Relaxed structures: Nb4Cr4CN3

Shear strain was applied to Nb4Cr4CN3 between [100] and [010]. The strain is the decrease of the right angle between them, in hundredths of a radian. Indices refer to the conventional cell of the ordered crystal (Amm2). On the tetragonal axes of the simpler crystal in which C and N aren't told apart, [010] is of the type <100> and [100] is of the type <100>. Only the atoms relaxed in the strained cells.

Nb4Cr4CN3 (Amm2), relaxed in rSCAN (VASP):
{"group": "Amm2", "cell": {"a": 3.038, "b": 6.085, "c": 14.694}, "sites": [["C", "2b", 0.5, 0, 0.0711], ["Cr", "2b", 0.5, 0, 0.2103], ["Cr", "2b", 0.5, 0, 0.7087], ["Cr", "4d", 0, 0.2488, 0.791], ["N", "2b", 0.5, 0, 0.5693], ["N", "4d", 0, 0.2481, 0.4287], ["Nb", "2b", 0.5, 0, 0.4104], ["Nb", "2b", 0.5, 0, 0.9137], ["Nb", "4d", 0, 0.2471, 0.0886]]}

Nb4Cr4CN3 (Amm2), +2.25% shear strain between [100] and [010], relaxed in PBEsol (VASP):
{"group": "C2", "cell": {"a": 6.028, "b": 14.509, "c": 3.015, "beta": 91.29}, "sites": [["C", "2b", 0, 0.9292, 0.5], ["Cr", "2b", 0, 0.2923, 0.5], ["Cr", "2b", 0, 0.7906, 0.5], ["Cr", "4c", 0.249, 0.2082, 0.0006], ["N", "2b", 0, 0.4307, 0.5], ["N", "4c", 0.2485, 0.571, 0], ["Nb", "2b", 0, 0.0841, 0.5], ["Nb", "2b", 0, 0.587, 0.5], ["Nb", "4c", 0.2478, 0.9138, 0.0025]]}

Nb4Cr4CN3 (Amm2), +2.25% shear strain between [100] and [010], relaxed in rSCAN (VASP):
{"group": "C2", "cell": {"a": 6.086, "b": 14.695, "c": 3.038, "beta": 91.29}, "sites": [["C", "2b", 0, 0.929, 0.5], ["Cr", "2b", 0, 0.2913, 0.5], ["Cr", "2b", 0, 0.7897, 0.5], ["Cr", "4c", 0.2488, 0.209, 0.0009], ["N", "2b", 0, 0.4308, 0.5], ["N", "4c", 0.2481, 0.5713, 0.0001], ["Nb", "2b", 0, 0.0863, 0.5], ["Nb", "2b", 0, 0.5896, 0.5], ["Nb", "4c", 0.247, 0.9113, 0.0025]]}

Nb4Cr4CN3 (Amm2), +4.5% shear strain between [100] and [010], relaxed in PBEsol (VASP):
{"group": "C2", "cell": {"a": 6.029, "b": 14.509, "c": 3.015, "beta": 92.58}, "sites": [["C", "2b", 0, 0.9292, 0.5], ["Cr", "2b", 0, 0.2922, 0.5], ["Cr", "2b", 0, 0.7906, 0.5], ["Cr", "4c", 0.2489, 0.2082, 0.0012], ["N", "2b", 0, 0.4308, 0.5], ["N", "4c", 0.2485, 0.571, 0], ["Nb", "2b", 0, 0.0841, 0.5], ["Nb", "2b", 0, 0.5871, 0.5], ["Nb", "4c", 0.2475, 0.9137, 0.0051]]}

Nb4Cr4CN3 (Amm2), +4.5% shear strain between [100] and [010], relaxed in rSCAN (VASP):
{"group": "C2", "cell": {"a": 6.087, "b": 14.695, "c": 3.039, "beta": 92.58}, "sites": [["C", "2b", 0, 0.9291, 0.5], ["Cr", "2b", 0, 0.2914, 0.5], ["Cr", "2b", 0, 0.7898, 0.5], ["Cr", "4c", 0.2487, 0.209, 0.0017], ["N", "2b", 0, 0.4309, 0.5], ["N", "4c", 0.248, 0.5712, 0.0001], ["Nb", "2b", 0, 0.0864, 0.5], ["Nb", "2b", 0, 0.5898, 0.5], ["Nb", "4c", 0.2469, 0.9112, 0.005]]}

Nb4Cr4CN3 (Amm2), +6.75% shear strain between [100] and [010], relaxed in PBEsol (VASP):
{"group": "C2", "cell": {"a": 6.031, "b": 14.509, "c": 3.016, "beta": 93.87}, "sites": [["C", "2b", 0, 0.9294, 0.5], ["Cr", "2b", 0, 0.2923, 0.5], ["Cr", "2b", 0, 0.7906, 0.5], ["Cr", "4c", 0.2487, 0.2082, 0.0017], ["N", "2b", 0, 0.431, 0.5], ["N", "4c", 0.2484, 0.5708, 0], ["Nb", "2b", 0, 0.0843, 0.5], ["Nb", "2b", 0, 0.5874, 0.5], ["Nb", "4c", 0.2471, 0.9135, 0.0076]]}

Nb4Cr4CN3 (Amm2), +6.75% shear strain between [100] and [010], relaxed in rSCAN (VASP):
{"group": "C2", "cell": {"a": 6.089, "b": 14.695, "c": 3.04, "beta": 93.87}, "sites": [["C", "2b", 0, 0.9293, 0.5], ["Cr", "2b", 0, 0.2914, 0.5], ["Cr", "2b", 0, 0.7898, 0.5], ["Cr", "4c", 0.2485, 0.209, 0.0024], ["N", "2b", 0, 0.4311, 0.5], ["N", "4c", 0.248, 0.571, 0.0001], ["Nb", "2b", 0, 0.0866, 0.5], ["Nb", "2b", 0, 0.59, 0.5], ["Nb", "4c", 0.2466, 0.911, 0.0076]]}
